Relaxed structures: SrPt3Ga2

One point defect at a time was put into SrPt3Ga2: Sr-on-Ga antisite; Sr vacancy. The perfect cell has 36 atoms. Its lattice was held, and the atoms relaxed.

A neutral Sr-on-Ga antisite in SrPt3Ga2 (P6/mmm), 36-atom cell, relaxed in r2SCAN:
{"group": "R32", "cell": {"a": 9.814, "c": 23.779}, "sites": [["Ga", "3a", 0, 0, 0], ["Ga", "6c", 0, 0, 0.1692], ["Ga", "6c", 0, 0, 0.3298], ["Ga", "9d", 0, 0.6858, 0], ["Ga", "9e", 0, 0.6762, 0.5], ["Pt", "18f", 0.0011, 0.8361, 0.086], ["Pt", "18f", 0.0017, 0.8292, 0.5923], ["Pt", "18f", 0.0018, 0.8319, 0.7502], ["Sr", "3b", 0, 0, 0.5], ["Sr", "9d", 0, 0.3391, 0], ["Sr", "9e", 0, 0.347, 0.5]]}

A neutral Sr-on-Ga antisite in SrPt3Ga2 (P6/mmm), 36-atom cell, relaxed in PBEsol:
{"group": "R32", "cell": {"a": 9.724, "c": 23.816}, "sites": [["Ga", "3a", 0, 0, 0], ["Ga", "6c", 0, 0, 0.1689], ["Ga", "6c", 0, 0, 0.3297], ["Ga", "9d", 0, 0.6846, 0], ["Ga", "9e", 0, 0.6766, 0.5], ["Pt", "18f", 0.0014, 0.8317, 0.7503], ["Pt", "18f", 0.0014, 0.8359, 0.0858], ["Pt", "18f", 0.0014, 0.8299, 0.5919], ["Sr", "3b", 0, 0, 0.5], ["Sr", "9d", 0, 0.3387, 0], ["Sr", "9e", 0, 0.3471, 0.5]]}

A neutral Sr-on-Ga antisite in SrPt3Ga2 (P6/mmm), 36-atom cell, relaxed in r2SCAN+SOC:
{"group": "R32", "cell": {"a": 9.803, "c": 23.748}, "sites": [["Ga", "3a", 0, 0, 0], ["Ga", "6c", 0, 0, 0.1691], ["Ga", "6c", 0, 0, 0.33], ["Ga", "9d", 0, 0.6853, 0], ["Ga", "9e", 0, 0.6758, 0.5], ["Pt", "18f", 0.001, 0.836, 0.0858], ["Pt", "18f", 0.0017, 0.829, 0.5922], ["Pt", "18f", 0.0019, 0.8321, 0.7502], ["Sr", "3b", 0, 0, 0.5], ["Sr", "9d", 0, 0.3389, 0], ["Sr", "9e", 0, 0.3464, 0.5]]}

A neutral Sr vacancy in SrPt3Ga2 (P6/mmm), 36-atom cell, relaxed in r2SCAN:
{"group": "R-3m", "cell": {"a": 9.814, "c": 23.779}, "sites": [["Ga", "18f", 0, 0.3112, 0], ["Ga", "18g", 0, 0.3298, 0.5], ["Pt", "18h", 0.0003, 0.5002, 0.9211], ["Pt", "18h", 0.0076, 0.5038, 0.2483], ["Pt", "18h", 0.0092, 0.5046, 0.4193], ["Sr", "3b", 0, 0, 0.5], ["Sr", "6c", 0, 0, 0.1532], ["Sr", "6c", 0, 0, 0.3307]]}

A neutral Sr vacancy in SrPt3Ga2 (P6/mmm), 36-atom cell, relaxed in PBEsol:
{"group": "R-3m", "cell": {"a": 9.724, "c": 23.816}, "sites": [["Ga", "18f", 0, 0.3114, 0], ["Ga", "18g", 0, 0.3296, 0.5], ["Pt", "18h", 0.0002, 0.5001, 0.921], ["Pt", "18h", 0.0071, 0.5036, 0.2484], ["Pt", "18h", 0.0084, 0.5042, 0.4192], ["Sr", "3b", 0, 0, 0.5], ["Sr", "6c", 0, 0, 0.1545], ["Sr", "6c", 0, 0, 0.331]]}

A neutral Sr vacancy in SrPt3Ga2 (P6/mmm), 36-atom cell, relaxed in r2SCAN+SOC:
{"group": "R-3m", "cell": {"a": 9.803, "c": 23.748}, "sites": [["Ga", "18f", 0, 0.3117, 0], ["Ga", "18g", 0, 0.33, 0.5], ["Pt", "18h", 0.0003, 0.5001, 0.9207], ["Pt", "18h", 0.0076, 0.5038, 0.2485], ["Pt", "18h", 0.0091, 0.5045, 0.4191], ["Sr", "3b", 0, 0, 0.5], ["Sr", "6c", 0, 0, 0.1537], ["Sr", "6c", 0, 0, 0.3308]]}
